Relaxed structures: NaMnAsO4

In NaMnAsO4, every Mn atom was replaced by Ca, Fe or Cd. Each began in the structure of NaMnAsO4, and the atoms and the lattice relaxed within its symmetry.

NaCaAsO4 (Pnma), relaxed in PBE:
{"group": "Pnma", "cell": {"a": 11.606, "b": 6.727, "c": 5.301}, "sites": [["As", "4c", 0.0986, 0.25, 0.5678], ["Ca", "4c", 0.2191, 0.75, 0.505], ["Na", "4a", 0, 0, 0], ["O", "4c", 0.0389, 0.75, 0.3155], ["O", "4c", 0.1049, 0.25, 0.2473], ["O", "8d", 0.1687, 0.0505, 0.7049]]}

NaCdAsO4 (Pnma), relaxed in PBE:
{"group": "Pnma", "cell": {"a": 11.337, "b": 6.665, "c": 5.31}, "sites": [["As", "4c", 0.1013, 0.25, 0.5636], ["Cd", "4c", 0.2174, 0.75, 0.5093], ["Na", "4a", 0, 0, 0], ["O", "4c", 0.0392, 0.75, 0.3155], ["O", "4c", 0.1047, 0.25, 0.2435], ["O", "8d", 0.172, 0.0492, 0.7058]]}

NaCaAsO4 (Pnma), held on the lattice of NaMnAsO4, relaxed in PBE:
{"group": "Pnma", "cell": {"a": 10.904, "b": 6.478, "c": 5.233}, "sites": [["As", "4c", 0.0944, 0.25, 0.575], ["Ca", "4c", 0.223, 0.75, 0.5166], ["Na", "4a", 0, 0, 0], ["O", "4c", 0.0484, 0.75, 0.2961], ["O", "4c", 0.0955, 0.25, 0.2531], ["O", "8d", 0.1685, 0.0454, 0.7146]]}
